Relaxed structures: Ga2AlAs3

In Ga2AlAs3, one Ga atom in 12 (site 1 of 2) was replaced by Si or Cd. All runs used one cell of 36 atoms, in which the atoms and the lattice relaxed.

Ga2AlAs3 (P31m), relaxed in r2SCAN+D4+SOC (our DFT code):
{"group": "P31m", "cell": {"a": 6.899, "c": 6.56}, "sites": [["Al", "2b", "1/3", "2/3", 0.501], ["As", "1a", 0, 0, 0.1257], ["As", "2b", "1/3", "2/3", 0.1265], ["As", "3c", 0, 0.667, 0.6257], ["Ga", "1a", 0, 0, 0.5], ["Ga", "3c", 0, 0.6667, 0.9994]]}

Si substituting for Ga (site 1 of 2) in Ga2AlAs3 (P31m), 1 in 12, relaxed in r2SCAN (our DFT code):
36
Lattice="3.4668 6.0065 -6.573 3.4692 -6.0088 -6.5738 -6.9352 0.0009 -6.573" pbc="T T T"
As -1.155 2.001 -17.27
As -1.155 -1.994 -17.249
As 2.304 0.003 -17.249
Ga -0.009 0.016 -16.436
As -0.026 0.045 -13.953
Si -1.155 2.001 -13.153
Ga -1.169 -2.004 -13.137
Ga 2.32 0.01 -13.137
As -1.155 2.001 -10.752
As 2.313 -4.007 -10.686
As -1.163 -2.005 -10.677
As -4.624 -0.01 -10.674
As 2.318 0.005 -10.677
As 2.32 3.999 -10.674
Al 0.001 -4.005 -9.865
Al -3.476 -2.018 -9.862
Al 3.468 -2.003 -9.865
Ga 0.006 -0.01 -9.873
Al -3.478 2.002 -9.88
Al 3.485 2.001 -9.862
Al 0.005 4.013 -9.88
As 0.001 -4.006 -7.405
As -3.493 -2.049 -7.38
As 3.469 -2.003 -7.405
As -0.005 0.008 -7.411
As -3.458 2.003 -7.417
As 3.521 2 -7.38
As -0.006 3.996 -7.417
Ga 2.313 -4.007 -6.586
Ga -1.146 -2.015 -6.562
Ga -4.637 0.002 -6.563
Ga 2.319 -0.015 -6.562
Ga -1.156 2.002 -6.572
Ga 2.317 4.016 -6.563
Ga 0 0.001 -3.287
As 0 0 -0.826

Si substituting for Ga (site 1 of 2) in Ga2AlAs3 (P31m), 1 in 12, relaxed in PBEsol (our DFT code):
36
Lattice="3.4625 5.9991 -6.5615 3.4646 -6.0008 -6.5619 -6.9266 0.001 -6.5615" pbc="T T T"
As -1.152 -1.987 -17.22
As 2.297 0.004 -17.22
As -1.153 1.997 -17.241
Ga -0.01 0.017 -16.403
As -0.024 0.042 -13.928
Ga -1.168 -2.001 -13.115
Ga 2.317 0.011 -13.115
Si -1.154 1.998 -13.131
As 2.312 -4.004 -10.67
As -1.162 -2 -10.659
As -4.622 -0.01 -10.656
As 2.313 0.006 -10.659
As -1.152 1.995 -10.734
As 2.319 3.997 -10.656
Ga 0.005 -0.009 -9.857
Al -3.472 2 -9.864
Al 0.004 4.007 -9.864
Al 0.001 -3.999 -9.848
Al -3.472 -2.015 -9.842
Al 3.463 -2 -9.848
Al 3.481 1.999 -9.842
As 0.001 -4 -7.389
As -3.487 -2.043 -7.363
As 3.464 -2.001 -7.389
As -0.005 0.009 -7.399
As -3.454 2.001 -7.401
As 3.513 1.998 -7.363
As -0.005 3.992 -7.401
Ga 2.311 -4.002 -6.576
Ga -1.144 -2.012 -6.551
Ga -4.632 0.002 -6.552
Ga 2.315 -0.015 -6.551
Ga -1.155 2 -6.563
Ga 2.314 4.012 -6.552
Ga -0.001 0.001 -3.28
As 0 0 -0.825

Si substituting for Ga (site 1 of 2) in Ga2AlAs3 (P31m), 1 in 12, relaxed in r2SCAN+D4+SOC (our DFT code):
36
Lattice="3.4534 5.9833 -6.5479 3.4549 -5.984 -6.5477 -6.9084 0.001 -6.5479" pbc="T T T"
As -1.151 -1.983 -17.183
As 2.293 0.005 -17.183
As -1.151 1.994 -17.202
Ga -0.009 0.016 -16.37
As -0.025 0.044 -13.896
Ga -1.164 -1.997 -13.087
Ga 2.311 0.01 -13.087
Si -1.151 1.994 -13.103
As -1.151 1.994 -10.712
As 2.304 -3.99 -10.645
As -1.16 -1.997 -10.636
As -4.606 -0.009 -10.633
As 2.309 0.006 -10.636
As 2.311 3.985 -10.633
Al 0 -3.988 -9.826
Al -3.463 -2.009 -9.822
Al 3.454 -1.994 -9.826
Ga 0.005 -0.008 -9.837
Al -3.464 1.996 -9.843
Al 3.471 1.994 -9.822
Al 0.004 3.998 -9.843
As 0.001 -3.989 -7.376
As 3.454 -1.995 -7.376
As -0.006 0.01 -7.385
As -3.444 1.996 -7.39
As -0.006 3.98 -7.39
As -3.479 -2.04 -7.35
As 3.506 1.993 -7.35
Ga 2.304 -3.99 -6.557
Ga -1.141 -2.005 -6.536
Ga -4.617 0.004 -6.538
Ga 2.307 -0.014 -6.536
Ga -1.152 1.995 -6.548
Ga 2.305 4 -6.538
Ga -0.001 0.001 -3.273
As 0 0 -0.822

Si substituting for Ga (site 1 of 2) in Ga2AlAs3 (P31m), 1 in 12, relaxed in HSE06 (our DFT code):
36
Lattice="3.4767 6.0215 -6.5737 3.4759 -6.0204 -6.5732 -6.9531 -0.0001 -6.5737" pbc="T T T"
As -1.161 2.01 -17.254
As -1.162 -1.996 -17.246
As 2.309 0.008 -17.246
Ga -0.009 0.015 -16.426
As -0.021 0.036 -13.937
Si -1.159 2.007 -13.167
Ga -1.174 -2.017 -13.14
Ga 2.334 0.009 -13.14
As -1.159 2.008 -10.759
As 2.316 -4.012 -10.689
As -1.17 -2.015 -10.673
As -4.635 -0.009 -10.673
As 2.331 0.006 -10.673
As 2.326 4.01 -10.673
Al 0.003 -4.013 -9.865
Al -3.485 -2.018 -9.855
Al 3.474 -2.01 -9.865
Ga 0.006 -0.011 -9.89
Al -3.485 2.008 -9.893
Al 3.49 2.009 -9.855
Al 0.003 4.022 -9.893
As 0.005 -4.014 -7.405
As -3.499 -2.046 -7.369
As 3.473 -2.011 -7.405
As -0.006 0.01 -7.419
As -3.465 2.008 -7.426
As 3.521 2.007 -7.369
As -0.006 4.005 -7.426
Ga 2.317 -4.013 -6.574
Ga -1.143 -2.015 -6.566
Ga -4.648 0.01 -6.566
Ga 2.317 -0.017 -6.566
Ga -1.159 2.008 -6.58
Ga 2.316 4.031 -6.566
Ga -0.002 0.004 -3.287
As -0.002 0.004 -0.825

Si substituting for Ga (site 1 of 2) in Ga2AlAs3 (P31m), 1 in 12, relaxed in LDA (CP2K):
36
Lattice="3.4384 5.9574 -6.5174 3.4407 -5.9595 -6.5181 -6.8784 0.001 -6.5174" pbc="T T T"
As -1.145 -1.976 -17.102
As 2.284 0.004 -17.102
As -1.147 1.986 -17.124
Ga -0.01 0.017 -16.294
As -0.021 0.037 -13.835
Ga -1.159 -1.988 -13.027
Ga 2.302 0.01 -13.027
Si -1.145 1.984 -13.043
As -1.145 1.984 -10.656
As 2.294 -3.974 -10.595
As -1.155 -1.989 -10.586
As -4.586 -0.009 -10.583
As 2.3 0.005 -10.586
As 2.301 3.967 -10.583
Al 0.001 -3.972 -9.782
Al -3.447 -2.001 -9.778
Al 3.439 -1.986 -9.782
Ga 0.005 -0.009 -9.791
Al -3.449 1.986 -9.798
Al 3.457 1.985 -9.778
Al 0.004 3.98 -9.798
As -3.43 1.986 -7.355
As -0.005 3.963 -7.355
As 0.001 -3.973 -7.343
As -3.461 -2.026 -7.318
As 3.44 -1.987 -7.343
As -0.005 0.008 -7.348
As 3.485 1.984 -7.318
Ga 2.294 -3.974 -6.531
Ga -1.137 -1.999 -6.507
Ga -4.598 0.002 -6.507
Ga 2.299 -0.015 -6.507
Ga -1.147 1.986 -6.517
Ga 2.298 3.983 -6.507
Ga -0.001 0.001 -3.258
As 0 0 -0.818

Cd substituting for Ga (site 1 of 2) in Ga2AlAs3 (P31m), 1 in 12, relaxed in r2SCAN (our DFT code):
36
Lattice="3.481 6.0171 -6.6118 3.4729 -6.0153 -6.6143 -6.9515 -0.0061 -6.6118" pbc="T T T"
As -1.156 -2.024 -17.376
As 2.331 -0.011 -17.376
As -1.153 1.997 -17.351
Ga 0.019 -0.033 -16.554
As 0.052 -0.09 -14.115
Ga -1.146 -2.007 -13.227
Ga 2.311 -0.011 -13.227
Cd -1.163 2.014 -13.199
As -1.145 -1.998 -10.763
As -4.636 0.008 -10.762
As 2.303 -0.008 -10.763
As 2.311 4.019 -10.762
As 2.317 -4.014 -10.748
As -1.155 2 -10.613
Al -0.004 -4.014 -9.929
Al -3.459 -1.987 -9.946
Al 3.478 -2.003 -9.929
Ga 0.001 -0.001 -9.884
Al -3.468 1.997 -9.892
Al 3.451 2.002 -9.946
Al 0.004 4.002 -9.892
As -3.417 -1.911 -7.508
As 3.364 2.004 -7.508
As -0.008 -4.012 -7.447
As 3.479 -1.999 -7.447
As 0.008 -0.013 -7.422
As -3.486 2.003 -7.426
As 0.008 4.02 -7.426
Ga 2.316 -4.011 -6.601
Ga -1.164 -1.993 -6.615
Ga -4.622 -0.002 -6.614
Ga 2.308 0.012 -6.615
Ga -1.156 2.003 -6.609
Ga 2.313 4.002 -6.614
Ga 0.003 -0.006 -3.309
As 0.004 -0.007 -0.829

Cd substituting for Ga (site 1 of 2) in Ga2AlAs3 (P31m), 1 in 12, relaxed in PBEsol (our DFT code):
36
Lattice="3.4742 6.009 -6.5966 3.4688 -6.0081 -6.5987 -6.941 -0.0043 -6.5966" pbc="T T T"
As -1.152 -2.019 -17.337
As 2.324 -0.012 -17.337
As -1.149 1.991 -17.311
Ga 0.019 -0.033 -16.513
As 0.044 -0.076 -14.077
Ga -1.143 -2.001 -13.198
Ga 2.304 -0.011 -13.198
Cd -1.163 2.014 -13.169
As 2.316 -4.012 -10.725
As -1.14 -1.992 -10.739
As -4.632 0.009 -10.738
As 2.296 -0.009 -10.739
As 2.308 4.016 -10.738
As -1.151 1.994 -10.601
Al -0.004 -4.009 -9.906
Al -3.454 -1.985 -9.925
Al 3.474 -2.001 -9.906
Ga 0 -0.001 -9.86
Al -3.463 1.996 -9.869
Al 3.446 1.999 -9.925
Al 0.003 3.997 -9.869
As -3.418 -1.916 -7.484
As 3.369 2.002 -7.484
As -0.008 -4.007 -7.425
As 3.474 -1.997 -7.425
As 0.007 -0.013 -7.404
As -3.481 2.002 -7.405
As 0.006 4.016 -7.405
Ga 2.313 -4.007 -6.585
Ga -1.163 -1.991 -6.601
Ga -4.615 -0.001 -6.6
Ga 2.306 0.012 -6.601
Ga -1.155 2 -6.597
Ga 2.309 3.996 -6.6
Ga 0.003 -0.005 -3.3
As 0.004 -0.006 -0.826

Cd substituting for Ga (site 1 of 2) in Ga2AlAs3 (P31m), 1 in 12, relaxed in r2SCAN+D4+SOC (our DFT code):
36
Lattice="3.4605 5.9872 -6.6009 3.4564 -5.9866 -6.6026 -6.9153 -0.0033 -6.6009" pbc="T T T"
As -1.149 -2.015 -17.348
As 2.319 -0.012 -17.348
As -1.148 1.988 -17.326
Ga 0.019 -0.032 -16.529
As 0.052 -0.09 -14.1
Ga -1.143 -1.995 -13.198
Ga 2.299 -0.008 -13.198
Cd -1.158 2.006 -13.171
As 2.306 -3.994 -10.73
As -1.137 -1.987 -10.747
As -4.611 0.011 -10.745
As 2.289 -0.009 -10.747
As 2.296 3.999 -10.745
As -1.149 1.99 -10.602
Al -0.004 -3.994 -9.91
Al -3.441 -1.975 -9.933
Al 3.461 -1.993 -9.91
Ga -0.001 0.001 -9.863
Al -3.449 1.99 -9.871
Al 3.431 1.993 -9.933
Al 0.001 3.982 -9.871
As -3.398 -1.896 -7.505
As 3.341 1.995 -7.505
As -0.007 -3.992 -7.437
As 3.461 -1.99 -7.437
As 0.007 -0.012 -7.411
As -3.468 1.995 -7.415
As 0.006 4.001 -7.415
Ga 2.305 -3.992 -6.587
Ga -1.157 -1.987 -6.596
Ga -4.601 -0.001 -6.596
Ga 2.299 0.008 -6.596
Ga -1.151 1.994 -6.592
Ga 2.302 3.984 -6.596
Ga 0.003 -0.005 -3.302
As 0.003 -0.006 -0.832

Cd substituting for Ga (site 1 of 2) in Ga2AlAs3 (P31m), 1 in 12, relaxed in LDA (CP2K):
36
Lattice="3.4502 5.9662 -6.5527 3.4438 -5.9648 -6.5549 -6.892 -0.0049 -6.5527" pbc="T T T"
As -1.145 -2.007 -17.22
As 2.311 -0.012 -17.22
As -1.143 1.979 -17.196
Ga 0.019 -0.032 -16.404
As 0.044 -0.076 -13.982
Ga -1.136 -1.988 -13.109
Ga 2.289 -0.01 -13.109
Cd -1.155 2.001 -13.081
As 2.298 -3.981 -10.652
As -1.134 -1.981 -10.666
As -4.595 0.008 -10.665
As 2.283 -0.008 -10.666
As 2.291 3.983 -10.665
As -1.144 1.982 -10.528
Al -3.43 -1.972 -9.859
Al 3.422 1.985 -9.859
Al -0.004 -3.981 -9.841
Al 3.449 -1.987 -9.841
Ga 0.001 -0.002 -9.793
Al -3.438 1.981 -9.804
Al 0.003 3.968 -9.804
As -0.008 -3.978 -7.38
As 3.449 -1.982 -7.38
As -3.393 -1.902 -7.438
As 0.007 -0.013 -7.353
As -3.456 1.988 -7.36
As 3.344 1.988 -7.438
As 0.007 3.987 -7.36
Ga -1.155 -1.978 -6.556
Ga -4.584 -0.001 -6.555
Ga 2.29 0.011 -6.556
Ga -1.147 1.987 -6.552
Ga 2.293 3.969 -6.555
Ga 2.296 -3.977 -6.542
Ga 0.004 -0.007 -3.279
As 0.004 -0.006 -0.82
